Orthorhombic Cr5Co from first principles

The starting structure is a calculated one from the Alexandria database (agm001195011).

Method
We optimised the atoms and lattice with plane-wave PBEsol in our DFT code, keeping the symmetry. For comparison we relaxed it with the machine-learned potential PET-OMat-S.

Computing times, on virtual CPUs of a shared AMD EPYC server
Method | k-points | One run
PBEsol (our DFT code) | 10×10×13 | 1.9 min on 1 CPU
r2SCAN (VASP) | 10×10×13 | not given
rMS-RPBEl (VASP) | 10×10×13 | not given
PET-OMat-S | n/a | 1.3 s on 1 CPU
PBEsol+DMFT (w2dynamics) | 14×10×10 | not given
One run is the wall time to compute the 6-atom cell from scratch, at fixed geometry with those k-points, plus any analysis of its bands, orbitals and charges, which differs between methods. DMFT's k-points and times are for primitive cells, which can have fewer atoms, and one run covers its bands and all the iterations of its loop.

Bulk Cr5Co was computed with parallel spins. At its relaxed geometry under PBEsol, one antiparallel start ends within 15 meV per magnetic atom, so the true order is left open.

Structure
data_Cr5Co
_symmetry_space_group_name_H-M 'Cmmm'
_symmetry_Int_Tables_number 65
_cell_length_a 3.961
_cell_length_b 11.873
_cell_length_c 2.84
_cell_angle_alpha 90
_cell_angle_beta 90
_cell_angle_gamma 90
loop_
_atom_site_label
_atom_site_fract_x
_atom_site_fract_y
_atom_site_fract_z
Cr1 0 0 0
Cr2 0 0.331 0
Cr3 0 0.1636 0.5
Co1 0 0.5 0.5

Properties
Property | Method and value
Formation energy (eV/atom) | PET-OMat-S gives 0.088
Volume per atom (Å³) | PET-OMat-S gives 11.46
Bulk modulus (GPa) | PET-OMat-S gives 194

The hybrid HSEsol in our DFT code has no result, as its electronic state failed the program's own checks. The hybrid HSE06 in our DFT code has no result, as its electronic state failed the program's own checks. Dynamical mean-field theory (PBEsol+DMFT in w2dynamics; U = 7.3 eV and J = 0.88 eV on Co d; U = 4.5 eV and J = 0.7 eV on Cr d) describes the paramagnet at 600 K. Such results depend on U and J. The paramagnet is a metal whose quasiparticles are damped, so its mass enhancement is rough. It has a mass enhancement of 2.0 and unscreened d moments of up to 0.9 μB.

Stability
At 0 K, PET-OMat-S finds no imaginary vibration in a supercell of 12 atoms. In PBEsol it is unstable against its elements.